Relaxed structures: Ge2V2Te5

In Ge2V2Te5, every V atom was replaced by Ga, Y or Au. Each began in the structure of Ge2V2Te5, and the atoms and the lattice relaxed within its symmetry.

Ge2V2Te5 (P-3m1), spin-polarized, unstable to distortion according to a learned potential, relaxed in LDA (GPAW):
{"group": "P-3m1", "cell": {"a": 3.913, "c": 16.175}, "sites": [["Ge", "2d", "1/3", "2/3", 0.108], ["Te", "1a", 0, 0, 0], ["Te", "2d", "1/3", "2/3", 0.41], ["Te", "2d", "1/3", "2/3", 0.7797], ["V", "2c", 0, 0, 0.3233]]}

Ge2Ga2Te5 (P-3m1), unstable to distortion according to a learned potential, relaxed in LDA (GPAW):
{"group": "P-3m1", "cell": {"a": 4.031, "c": 16.116}, "sites": [["Ga", "2c", 0, 0, 0.3272], ["Ge", "2d", "1/3", "2/3", 0.108], ["Te", "1a", 0, 0, 0], ["Te", "2d", "1/3", "2/3", 0.4115], ["Te", "2d", "1/3", "2/3", 0.791]]}

Ge2Y2Te5 (P-3m1), unstable to distortion according to a learned potential, relaxed in LDA (GPAW):
{"group": "P-3m1", "cell": {"a": 4.2, "c": 16.977}, "sites": [["Ge", "2d", "1/3", "2/3", 0.0966], ["Te", "1a", 0, 0, 0], ["Te", "2d", "1/3", "2/3", 0.4096], ["Te", "2d", "1/3", "2/3", 0.8039], ["Y", "2c", 0, 0, 0.3142]]}

Ge2Au2Te5 (P-3m1), unstable to distortion according to a learned potential, relaxed in LDA (GPAW):
{"group": "P-3m1", "cell": {"a": 4.109, "c": 14.858}, "sites": [["Au", "2c", 0, 0, 0.3319], ["Ge", "2d", "1/3", "2/3", 0.1127], ["Te", "1a", 0, 0, 0], ["Te", "2d", "1/3", "2/3", 0.4305], ["Te", "2d", "1/3", "2/3", 0.7755]]}

Ge2Au2Te5 (P-3m1), held on the lattice of Ge2V2Te5, relaxed in rev-vdW-DF2 (VASP):
{"group": "P-3m1", "cell": {"a": 4.036, "c": 16.438}, "sites": [["Au", "2c", 0, 0, 0.3326], ["Ge", "2d", "1/3", "2/3", 0.1135], ["Te", "1a", 0, 0, 0], ["Te", "2d", "1/3", "2/3", 0.432], ["Te", "2d", "1/3", "2/3", 0.776]]}

Ge2Au2Te5 (P-3m1), held on the lattice of Ge2V2Te5, relaxed in LDA (GPAW):
{"group": "P-3m1", "cell": {"a": 3.912, "c": 16.184}, "sites": [["Au", "2c", 0, 0, 0.3316], ["Ge", "2d", "1/3", "2/3", 0.1127], ["Te", "1a", 0, 0, 0], ["Te", "2d", "1/3", "2/3", 0.4316], ["Te", "2d", "1/3", "2/3", 0.777]]}
